Relaxed structures: CaLaAl2Si2

In CaLaAl2Si2, one Ca atom in 4 was replaced by Na, Zr or Hf. All runs used one cell of 24 atoms, in which the atoms and the lattice relaxed.

CaLaAl2Si2 (P-3m1), relaxed in PBEsol (GPAW):
{"group": "P-3m1", "cell": {"a": 4.203, "c": 8.635}, "sites": [["Al", "2d", "1/3", "2/3", 0.2466], ["Ca", "1a", 0, 0, 0], ["La", "1b", 0, 0, 0.5], ["Si", "2d", "1/3", "2/3", 0.7567]]}

CaLaAl2Si2 (P-3m1), relaxed in LDA+SOC (our DFT code):
{"group": "P-3m1", "cell": {"a": 4.166, "c": 8.505}, "sites": [["Al", "2d", "1/3", "2/3", 0.7556], ["Ca", "1a", 0, 0, 0], ["La", "1b", 0, 0, 0.5], ["Si", "2d", "1/3", "2/3", 0.2415]]}

CaLaAl2Si2 (P-3m1), relaxed in r2SCAN+D3(BJ) (our DFT code):
{"group": "P-3m1", "cell": {"a": 4.189, "c": 8.807}, "sites": [["Al", "2d", "1/3", "2/3", 0.2477], ["Ca", "1a", 0, 0, 0], ["La", "1b", 0, 0, 0.5], ["Si", "2d", "1/3", "2/3", 0.7613]]}

CaLaAl2Si2 (P-3m1), relaxed in OFR2 (VASP):
{"group": "P-3m1", "cell": {"a": 4.191, "c": 8.771}, "sites": [["Al", "2d", "1/3", "2/3", 0.2487], ["Ca", "1a", 0, 0, 0], ["La", "1b", 0, 0, 0.5], ["Si", "2d", "1/3", "2/3", 0.7595]]}

CaLaAl2Si2 (P-3m1), relaxed in HISS (our DFT code):
{"group": "P-3m1", "cell": {"a": 4.183, "c": 8.931}, "sites": [["Al", "2d", "1/3", "2/3", 0.251], ["Ca", "1a", 0, 0, 0], ["La", "1b", 0, 0, 0.5], ["Si", "2d", "1/3", "2/3", 0.7607]]}

CaLaAl2Si2 (P-3m1), relaxed in HSE06 (our DFT code):
{"group": "P-3m1", "cell": {"a": 4.199, "c": 8.862}, "sites": [["Al", "2d", "1/3", "2/3", 0.7509], ["Ca", "1a", 0, 0, 0], ["La", "1b", 0, 0, 0.5], ["Si", "2d", "1/3", "2/3", 0.2408]]}

Na substituting for Ca in CaLaAl2Si2 (P-3m1), 1 in 4, relaxed in r2SCAN (our DFT code):
{"group": "P-3m1", "cell": {"a": 8.405, "c": 8.974}, "sites": [["Al", "2d", "1/3", "2/3", 0.7505], ["Al", "6i", 0.1663, 0.3326, 0.2507], ["Ca", "3e", 0, 0.5, 0], ["La", "1b", 0, 0, 0.5], ["La", "3f", 0, 0.5, 0.5], ["Na", "1a", 0, 0, 0], ["Si", "2d", "1/3", "2/3", 0.239], ["Si", "6i", 0.1674, 0.3348, 0.757]]}

Na substituting for Ca in CaLaAl2Si2 (P-3m1), 1 in 4, relaxed in PBEsol (GPAW):
{"group": "P-3m1", "cell": {"a": 8.406, "c": 8.688}, "sites": [["Al", "2d", "1/3", "2/3", 0.7539], ["Al", "6i", 0.1663, 0.3327, 0.2484], ["Ca", "3e", 0, 0.5, 0], ["La", "1b", 0, 0, 0.5], ["La", "3f", 0, 0.5, 0.5], ["Na", "1a", 0, 0, 0], ["Si", "2d", "1/3", "2/3", 0.242], ["Si", "6i", 0.1674, 0.3349, 0.7514]]}

Na substituting for Ca in CaLaAl2Si2 (P-3m1), 1 in 4, relaxed in LDA+SOC (our DFT code):
{"group": "P-3m1", "cell": {"a": 8.335, "c": 8.546}, "sites": [["Al", "2d", "1/3", "2/3", 0.7566], ["Al", "6i", 0.1663, 0.3327, 0.2463], ["Ca", "3e", 0, 0.5, 0], ["La", "1b", 0, 0, 0.5], ["La", "3f", 0, 0.5, 0.5], ["Na", "1a", 0, 0, 0], ["Si", "2d", "1/3", "2/3", 0.2391], ["Si", "6i", 0.1675, 0.335, 0.753]]}

Na substituting for Ca in CaLaAl2Si2 (P-3m1), 1 in 4, relaxed in r2SCAN+D3(BJ) (our DFT code):
{"group": "P-3m1", "cell": {"a": 8.374, "c": 8.866}, "sites": [["Al", "2d", "1/3", "2/3", 0.7509], ["Al", "6i", 0.1662, 0.3325, 0.2493], ["Ca", "3e", 0, 0.5, 0], ["La", "1b", 0, 0, 0.5], ["La", "3f", 0, 0.5, 0.5], ["Na", "1a", 0, 0, 0], ["Si", "2d", "1/3", "2/3", 0.2388], ["Si", "6i", 0.1674, 0.3347, 0.7582]]}

Na substituting for Ca in CaLaAl2Si2 (P-3m1), 1 in 4, relaxed in OFR2 (VASP):
{"group": "P-3m1", "cell": {"a": 8.378, "c": 8.823}, "sites": [["Al", "2d", "1/3", "2/3", 0.7508], ["Al", "6i", 0.1662, 0.3325, 0.2508], ["Ca", "3e", 0, 0.5, 0], ["La", "1b", 0, 0, 0.5], ["La", "3f", 0, 0.5, 0.5], ["Na", "1a", 0, 0, 0], ["Si", "2d", "1/3", "2/3", 0.2399], ["Si", "6i", 0.1674, 0.3348, 0.7561]]}

Na substituting for Ca in CaLaAl2Si2 (P-3m1), 1 in 4, relaxed in HISS (our DFT code):
{"group": "P-3m1", "cell": {"a": 8.365, "c": 9.002}, "sites": [["Al", "2d", "1/3", "2/3", 0.7488], ["Al", "6i", 0.1662, 0.3325, 0.2522], ["Ca", "3e", 0, 0.5, 0], ["La", "1b", 0, 0, 0.5], ["La", "3f", 0, 0.5, 0.5], ["Na", "1a", 0, 0, 0], ["Si", "2d", "1/3", "2/3", 0.2404], ["Si", "6i", 0.1674, 0.3347, 0.756]]}

Na substituting for Ca in CaLaAl2Si2 (P-3m1), 1 in 4, relaxed in HSE06 (our DFT code):
{"group": "P-3m1", "cell": {"a": 8.394, "c": 8.933}, "sites": [["Al", "2d", "1/3", "2/3", 0.7506], ["Al", "6i", 0.1662, 0.3325, 0.2511], ["Ca", "3e", 0, 0.5, 0], ["La", "1b", 0, 0, 0.5], ["La", "3f", 0, 0.5, 0.5], ["Na", "1a", 0, 0, 0], ["Si", "2d", "1/3", "2/3", 0.2406], ["Si", "6i", 0.1673, 0.3347, 0.7551]]}

Zr substituting for Ca in CaLaAl2Si2 (P-3m1), 1 in 4, relaxed in r2SCAN (our DFT code):
{"group": "P-3m1", "cell": {"a": 8.382, "c": 8.619}, "sites": [["Al", "2d", "1/3", "2/3", 0.7539], ["Al", "6i", 0.1648, 0.3297, 0.2383], ["Ca", "3e", 0, 0.5, 0], ["La", "1b", 0, 0, 0.5], ["La", "3f", 0, 0.5, 0.5], ["Si", "2d", "1/3", "2/3", 0.2332], ["Si", "6i", 0.1652, 0.3304, 0.7669], ["Zr", "1a", 0, 0, 0]]}

Zr substituting for Ca in CaLaAl2Si2 (P-3m1), 1 in 4, relaxed in PBEsol (GPAW):
{"group": "P-3m1", "cell": {"a": 8.389, "c": 8.324}, "sites": [["Al", "2d", "1/3", "2/3", 0.7574], ["Al", "6i", 0.1649, 0.3299, 0.2365], ["Ca", "3e", 0, 0.5, 0], ["La", "1b", 0, 0, 0.5], ["La", "3f", 0, 0.5, 0.5], ["Si", "2d", "1/3", "2/3", 0.2368], ["Si", "6i", 0.1652, 0.3303, 0.7636], ["Zr", "1a", 0, 0, 0]]}

Zr substituting for Ca in CaLaAl2Si2 (P-3m1), 1 in 4, relaxed in LDA+SOC (our DFT code):
{"group": "P-3m1", "cell": {"a": 8.313, "c": 8.224}, "sites": [["Al", "2d", "1/3", "2/3", 0.7603], ["Al", "6i", 0.1651, 0.3301, 0.2353], ["Ca", "3e", 0, 0.5, 0], ["La", "1b", 0, 0, 0.5], ["La", "3f", 0, 0.5, 0.5], ["Si", "2d", "1/3", "2/3", 0.235], ["Si", "6i", 0.1652, 0.3304, 0.7644], ["Zr", "1a", 0, 0, 0]]}

Zr substituting for Ca in CaLaAl2Si2 (P-3m1), 1 in 4, relaxed in r2SCAN+D3(BJ) (our DFT code):
{"group": "P-3m1", "cell": {"a": 8.351, "c": 8.525}, "sites": [["Al", "2d", "1/3", "2/3", 0.7553], ["Al", "6i", 0.1649, 0.3297, 0.2377], ["Ca", "3e", 0, 0.5, 0], ["La", "1b", 0, 0, 0.5], ["La", "3f", 0, 0.5, 0.5], ["Si", "2d", "1/3", "2/3", 0.2328], ["Si", "6i", 0.1652, 0.3305, 0.7668], ["Zr", "1a", 0, 0, 0]]}

Zr substituting for Ca in CaLaAl2Si2 (P-3m1), 1 in 4, relaxed in OFR2 (VASP):
{"group": "P-3m1", "cell": {"a": 8.36, "c": 8.485}, "sites": [["Al", "2d", "1/3", "2/3", 0.7538], ["Al", "6i", 0.1649, 0.3297, 0.2387], ["Ca", "3e", 0, 0.5, 0], ["La", "1b", 0, 0, 0.5], ["La", "3f", 0, 0.5, 0.5], ["Si", "2d", "1/3", "2/3", 0.2346], ["Si", "6i", 0.1652, 0.3304, 0.7655], ["Zr", "1a", 0, 0, 0]]}

Zr substituting for Ca in CaLaAl2Si2 (P-3m1), 1 in 4, relaxed in HISS (our DFT code):
{"group": "P-3m1", "cell": {"a": 8.34, "c": 8.598}, "sites": [["Al", "2d", "1/3", "2/3", 0.7543], ["Al", "6i", 0.1649, 0.3298, 0.2391], ["Ca", "3e", 0, 0.5, 0], ["La", "1b", 0, 0, 0.5], ["La", "3f", 0, 0.5, 0.5], ["Si", "2d", "1/3", "2/3", 0.2322], ["Si", "6i", 0.165, 0.3301, 0.7668], ["Zr", "1a", 0, 0, 0]]}

Zr substituting for Ca in CaLaAl2Si2 (P-3m1), 1 in 4, relaxed in HSE06 (our DFT code):
{"group": "P-3m1", "cell": {"a": 8.369, "c": 8.561}, "sites": [["Al", "2d", "1/3", "2/3", 0.755], ["Al", "6i", 0.1649, 0.3298, 0.2388], ["Ca", "3e", 0, 0.5, 0], ["La", "1b", 0, 0, 0.5], ["La", "3f", 0, 0.5, 0.5], ["Si", "2d", "1/3", "2/3", 0.2331], ["Si", "6i", 0.1651, 0.3302, 0.7657], ["Zr", "1a", 0, 0, 0]]}

Hf substituting for Ca in CaLaAl2Si2 (P-3m1), 1 in 4, relaxed in r2SCAN (our DFT code):
{"group": "P-3m1", "cell": {"a": 8.381, "c": 8.587}, "sites": [["Al", "2d", "1/3", "2/3", 0.7538], ["Al", "6i", 0.1648, 0.3295, 0.2379], ["Ca", "3e", 0, 0.5, 0], ["Hf", "1a", 0, 0, 0], ["La", "1b", 0, 0, 0.5], ["La", "3f", 0, 0.5, 0.5], ["Si", "2d", "1/3", "2/3", 0.2327], ["Si", "6i", 0.1647, 0.3295, 0.7696]]}

Hf substituting for Ca in CaLaAl2Si2 (P-3m1), 1 in 4, relaxed in PBEsol (GPAW):
{"group": "P-3m1", "cell": {"a": 8.388, "c": 8.298}, "sites": [["Al", "2d", "1/3", "2/3", 0.7574], ["Al", "6i", 0.1649, 0.3298, 0.2361], ["Ca", "3e", 0, 0.5, 0], ["Hf", "1a", 0, 0, 0], ["La", "1b", 0, 0, 0.5], ["La", "3f", 0, 0.5, 0.5], ["Si", "2d", "1/3", "2/3", 0.236], ["Si", "6i", 0.1648, 0.3296, 0.7656]]}

Hf substituting for Ca in CaLaAl2Si2 (P-3m1), 1 in 4, relaxed in LDA+SOC (our DFT code):
{"group": "P-3m1", "cell": {"a": 8.311, "c": 8.194}, "sites": [["Al", "2d", "1/3", "2/3", 0.7603], ["Al", "6i", 0.165, 0.3299, 0.2346], ["Ca", "3e", 0, 0.5, 0], ["Hf", "1a", 0, 0, 0], ["La", "1b", 0, 0, 0.5], ["La", "3f", 0, 0.5, 0.5], ["Si", "2d", "1/3", "2/3", 0.234], ["Si", "6i", 0.1649, 0.3297, 0.7665]]}

Hf substituting for Ca in CaLaAl2Si2 (P-3m1), 1 in 4, relaxed in r2SCAN+D3(BJ) (our DFT code):
{"group": "P-3m1", "cell": {"a": 8.35, "c": 8.489}, "sites": [["Al", "2d", "1/3", "2/3", 0.7554], ["Al", "6i", 0.1648, 0.3296, 0.2371], ["Ca", "3e", 0, 0.5, 0], ["Hf", "1a", 0, 0, 0], ["La", "1b", 0, 0, 0.5], ["La", "3f", 0, 0.5, 0.5], ["Si", "2d", "1/3", "2/3", 0.2322], ["Si", "6i", 0.1648, 0.3296, 0.7693]]}

Hf substituting for Ca in CaLaAl2Si2 (P-3m1), 1 in 4, relaxed in OFR2 (VASP):
{"group": "P-3m1", "cell": {"a": 8.359, "c": 8.447}, "sites": [["Al", "2d", "1/3", "2/3", 0.7538], ["Al", "6i", 0.1648, 0.3295, 0.2375], ["Ca", "3e", 0, 0.5, 0], ["Hf", "1a", 0, 0, 0], ["La", "1b", 0, 0, 0.5], ["La", "3f", 0, 0.5, 0.5], ["Si", "2d", "1/3", "2/3", 0.2344], ["Si", "6i", 0.1647, 0.3295, 0.7674]]}

Hf substituting for Ca in CaLaAl2Si2 (P-3m1), 1 in 4, relaxed in HISS (our DFT code):
{"group": "P-3m1", "cell": {"a": 8.338, "c": 8.577}, "sites": [["Al", "2d", "1/3", "2/3", 0.7538], ["Al", "6i", 0.165, 0.3299, 0.2397], ["Ca", "3e", 0, 0.5, 0], ["Hf", "1a", 0, 0, 0], ["La", "1b", 0, 0, 0.5], ["La", "3f", 0, 0.5, 0.5], ["Si", "2d", "1/3", "2/3", 0.2315], ["Si", "6i", 0.1646, 0.3291, 0.7697]]}

Hf substituting for Ca in CaLaAl2Si2 (P-3m1), 1 in 4, relaxed in HSE06 (our DFT code):
{"group": "P-3m1", "cell": {"a": 8.368, "c": 8.539}, "sites": [["Al", "2d", "1/3", "2/3", 0.7545], ["Al", "6i", 0.1649, 0.3299, 0.2392], ["Ca", "3e", 0, 0.5, 0], ["Hf", "1a", 0, 0, 0], ["La", "1b", 0, 0, 0.5], ["La", "3f", 0, 0.5, 0.5], ["Si", "2d", "1/3", "2/3", 0.2324], ["Si", "6i", 0.1647, 0.3294, 0.7685]]}
